Monoclinic Ir2NiAg3 from first principles

This crystal was built from Pt2NiCu3 (C2/m; itself made from PtCu by substitution) by replacing Cu by Ag, then replacing Pt by Ir.

We optimised the atoms and lattice with plane-wave r2SCAN in our DFT code, keeping the symmetry. For comparison we relaxed it with the hybrid HSE06 (our DFT code), PBEsol (our DFT code) and the machine-learned potential MACE-MPA-0.

Computing times, on virtual CPUs of a shared AMD EPYC server
Method | k-points | One run
r2SCAN (our DFT code) | 14×14×5 | 2.4 min on 1 CPU
r2SCAN (VASP) | 14×14×5 | not given
PBEsol (our DFT code) | 14×14×5 | 1.7 min on 1 CPU
r2SCAN+rVV10 (our DFT code) | 14×14×5 | 96 s on 1 CPU
HSE06 (our DFT code) | 11×11×4 | 58 s on 8 CPUs
MACE-MPA-0 | n/a | under 1 s on 1 CPU
One run is the wall time to compute the 6-atom cell from scratch, at fixed geometry with those k-points, plus any analysis of its bands, orbitals and charges, which differs between methods.

The properties listed below are for a state with no moment on Ni. HSE06 tends to make a metal's bands too wide and its moments too large, so a GGA is often nearer to measurement. The density of states is a broadened average over interpolated bands, and can be 20% or more from the value at the Fermi level itself.

{"space_group": "C2/m (No. 12)", "abc_angstrom": [9.591, 2.718, 7.649], "angles": [90, 116, 90], "sites": [["Ni", "2d", 0, 0.5, 0.5], ["Ag", "4i", 0.1584, 0, 0.3386], ["Ag", "2b", 0, 0.5, 0], ["Ir", "4i", 0.8288, 0, 0.1689]]}

Property | Method and value
Formation energy (eV/atom) | r2SCAN gives 0.363, HSE06 gives 0.422, PBEsol gives 0.348, MACE-MPA-0 gives 0.338
Volume per atom (Å³) | r2SCAN gives 14.94, HSE06 gives 14.97, PBEsol gives 14.61, MACE-MPA-0 gives 15.41
Bulk modulus (GPa) | MACE-MPA-0 gives 167
Density of states at E_F (states/eV per atom) | r2SCAN gives 1.14, HSE06 gives 0.50, PBEsol gives 1.24

It has no band gap in r2SCAN, and the states at the Fermi level are mainly Ir d and Ni d. It has none in HSE06 either.

At 0 K, MACE-MPA-0 finds no imaginary vibration in a supercell of 48 atoms. In r2SCAN it is unstable against its elements.